Relaxed structures: CsRbHgTe

One point defect at a time was put into CsRbHgTe: Cs-on-Rb antisite; Rb-on-Cs antisite. The perfect cell has 32 atoms. Its lattice was held, and the atoms relaxed.

CsRbHgTe (F-43m), relaxed in SCAN+rVV10 (VASP):
{"group": "F-43m", "cell": {"a": 8.725}, "sites": [["Cs", "4a", 0, 0, 0], ["Hg", "4d", 0.25, 0.25, 0.75], ["Rb", "4b", 0, 0, 0.5], ["Te", "4c", 0.25, 0.25, 0.25]]}

A neutral Cs-on-Rb antisite in CsRbHgTe (F-43m), 32-atom cell, relaxed in HSE06 (our DFT code):
{"group": "F-43m", "cell": {"a": 17.795}, "sites": [["Cs", "4a", 0, 0, 0], ["Cs", "4b", 0, 0, 0.5], ["Cs", "4d", 0.25, 0.25, 0.75], ["Cs", "24g", 0.0003, 0.25, 0.75], ["Hg", "16e", 0.1227, 0.1227, 0.6227], ["Hg", "16e", 0.1246, 0.1246, 0.1246], ["Rb", "4c", 0.25, 0.25, 0.25], ["Rb", "24f", 0, 0, 0.249], ["Te", "16e", 0.1232, 0.1232, 0.8768], ["Te", "16e", 0.1246, 0.1246, 0.3754]]}

A neutral Cs-on-Rb antisite in CsRbHgTe (F-43m), 32-atom cell, relaxed in PBEsol (our DFT code):
{"group": "F-43m", "cell": {"a": 17.289}, "sites": [["Cs", "4a", 0, 0, 0], ["Cs", "4b", 0, 0, 0.5], ["Cs", "4d", 0.25, 0.25, 0.75], ["Cs", "24g", 0.0005, 0.25, 0.75], ["Hg", "16e", 0.1229, 0.1229, 0.6229], ["Hg", "16e", 0.1245, 0.1245, 0.1245], ["Rb", "4c", 0.25, 0.25, 0.25], ["Rb", "24f", 0, 0, 0.2493], ["Te", "16e", 0.1233, 0.1233, 0.8767], ["Te", "16e", 0.1246, 0.1246, 0.3754]]}

A neutral Cs-on-Rb antisite in CsRbHgTe (F-43m), 32-atom cell, relaxed in r2SCAN (our DFT code):
{"group": "F-43m", "cell": {"a": 17.649}, "sites": [["Cs", "4a", 0, 0, 0], ["Cs", "4b", 0, 0, 0.5], ["Cs", "4d", 0.25, 0.25, 0.75], ["Cs", "24g", 0.0004, 0.25, 0.75], ["Hg", "16e", 0.1228, 0.1228, 0.6228], ["Hg", "16e", 0.1246, 0.1246, 0.1246], ["Rb", "4c", 0.25, 0.25, 0.25], ["Rb", "24f", 0, 0, 0.2492], ["Te", "16e", 0.1232, 0.1232, 0.8768], ["Te", "16e", 0.1246, 0.1246, 0.3754]]}

A neutral Cs-on-Rb antisite in CsRbHgTe (F-43m), 32-atom cell, relaxed in SCAN+rVV10 (VASP):
{"group": "F-43m", "cell": {"a": 17.45}, "sites": [["Cs", "4a", 0, 0, 0], ["Cs", "4b", 0, 0, 0.5], ["Cs", "4d", 0.25, 0.25, 0.75], ["Cs", "24g", 0.0005, 0.25, 0.75], ["Hg", "16e", 0.1227, 0.1227, 0.6227], ["Hg", "16e", 0.1247, 0.1247, 0.1247], ["Rb", "4c", 0.25, 0.25, 0.25], ["Rb", "24f", 0, 0, 0.2494], ["Te", "16e", 0.123, 0.123, 0.877], ["Te", "16e", 0.1246, 0.1246, 0.3754]]}

A neutral Rb-on-Cs antisite in CsRbHgTe (F-43m), 32-atom cell, relaxed in HSE06 (our DFT code):
{"group": "F-43m", "cell": {"a": 17.795}, "sites": [["Cs", "4b", 0, 0, 0.5], ["Cs", "24g", 0.0008, 0.25, 0.25], ["Hg", "16e", 0.1219, 0.1219, 0.1219], ["Hg", "16e", 0.1245, 0.1245, 0.6245], ["Rb", "4a", 0, 0, 0], ["Rb", "4c", 0.25, 0.25, 0.25], ["Rb", "4d", 0.25, 0.25, 0.75], ["Rb", "24f", 0, 0, 0.2499], ["Te", "16e", 0.1227, 0.1227, 0.8773], ["Te", "16e", 0.1245, 0.1245, 0.3755]]}

A neutral Rb-on-Cs antisite in CsRbHgTe (F-43m), 32-atom cell, relaxed in PBEsol (our DFT code):
{"group": "F-43m", "cell": {"a": 17.289}, "sites": [["Cs", "4b", 0, 0, 0.5], ["Cs", "24g", 0.0006, 0.25, 0.25], ["Hg", "16e", 0.1219, 0.1219, 0.1219], ["Hg", "16e", 0.1241, 0.1241, 0.6241], ["Rb", "4a", 0, 0, 0], ["Rb", "4c", 0.25, 0.25, 0.25], ["Rb", "4d", 0.25, 0.25, 0.75], ["Rb", "24f", 0, 0, 0.2502], ["Te", "16e", 0.1227, 0.1227, 0.8773], ["Te", "16e", 0.1244, 0.1244, 0.3756]]}

A neutral Rb-on-Cs antisite in CsRbHgTe (F-43m), 32-atom cell, relaxed in r2SCAN (our DFT code):
{"group": "F-43m", "cell": {"a": 17.649}, "sites": [["Cs", "4b", 0, 0, 0.5], ["Cs", "24g", 0.0007, 0.25, 0.25], ["Hg", "16e", 0.1218, 0.1218, 0.1218], ["Hg", "16e", 0.1243, 0.1243, 0.6243], ["Rb", "4a", 0, 0, 0], ["Rb", "4c", 0.25, 0.25, 0.25], ["Rb", "4d", 0.25, 0.25, 0.75], ["Rb", "24f", 0, 0, 0.25], ["Te", "16e", 0.1225, 0.1225, 0.8775], ["Te", "16e", 0.1244, 0.1244, 0.3756]]}

A neutral Rb-on-Cs antisite in CsRbHgTe (F-43m), 32-atom cell, relaxed in SCAN+rVV10 (VASP):
{"group": "F-43m", "cell": {"a": 17.45}, "sites": [["Cs", "4b", 0, 0, 0.5], ["Cs", "24g", 0.0005, 0.25, 0.25], ["Hg", "16e", 0.1218, 0.1218, 0.1218], ["Hg", "16e", 0.1246, 0.1246, 0.6246], ["Rb", "4a", 0, 0, 0], ["Rb", "4c", 0.25, 0.25, 0.25], ["Rb", "4d", 0.25, 0.25, 0.75], ["Rb", "24f", 0, 0, 0.2501], ["Te", "16e", 0.1223, 0.1223, 0.8777], ["Te", "16e", 0.1244, 0.1244, 0.3756]]}
